Computed properties of CaPdAuZn (R3m)

This crystal was built from CaPdCuZn (R3m) by replacing Cu by Au.

We optimised the atoms and lattice with plane-wave r2SCAN, keeping the symmetry. For comparison we relaxed it with the hybrid HSE06.

Computing times, on virtual CPUs of a shared AMD EPYC server
Method | k-points | One run
r2SCAN | 11×11×11 | 91 s on 1 CPU
r2SCAN+SOC | 11×11×11 | 87 s on 2 CPUs
HSE06 | 9×9×9 | 56 s on 6 CPUs
One run is the wall time to compute the 4-atom cell from scratch, at fixed geometry with those k-points, plus any analysis of its bands, orbitals and charges, which differs between methods.

The plasma energy is the unscreened one, from the bands' slopes on the Fermi surface, which was sampled on a fine grid of its own, and not on the k-mesh. It is not the plasmon's energy, which is shifted by transitions between bands. Among metals that have been measured, Drude fits to optical data mostly come within 10% of such values for simple and noble metals. They are up to about 40% lower for transition metals and their compounds, and lower still for strongly correlated ones. The mean over directions is a root mean square. Spin-orbit coupling can matter with Au: in tests on metals with 5d elements, it lowered the plasma energy by 5% typically and 17% at most. The resistivity is only the part that phonons cause in a perfect, ordered crystal, by the Boltzmann equation with harmonic phonons and no thermal expansion. In tests, half of 74 compounds measured 1.1 to 2 times r2SCAN's value, or 1.2 to 2.1 times PBEsol's, in part from their defects. A quarter measured more, carbides often several times as much, and a few about a third less than was computed. Spin-orbit coupling is left out, and can matter with Au: in tests with Ta, W, Re, Ir and Pt, leaving it out put the resistivity 4 to 36% low. The mean over directions is the inverse of the mean conductivity, and is near a polycrystal's value. HSE06 tends to make a metal's bands too wide and its moments too large, so a GGA is often nearer to measurement.

The crystal is trigonal, R3m (No. 160, hexagonal axes), with a = 4.429 Å, c = 14.450 Å. Its sites are Ca 3a (0, 0, 0.9995); Au 3a (0, 0, 0.7907); Zn 3a (0, 0, 0.5076); Pd 3a (0, 0, 0.2043).

Formation energy (eV/atom): r2SCAN gives −0.615, HSE06 gives −0.636
Volume per atom (Å³): r2SCAN gives 20.45, HSE06 gives 20.92
Resistivity from phonons at 300 K (mean over directions), in μΩ cm: r2SCAN gives 10.5
Drude plasma energy (mean over directions), in eV: r2SCAN gives 5.90

It has no band gap in r2SCAN. It has none in HSE06 either.

At 0 K, r2SCAN finds no imaginary vibration in a supercell of 256 atoms.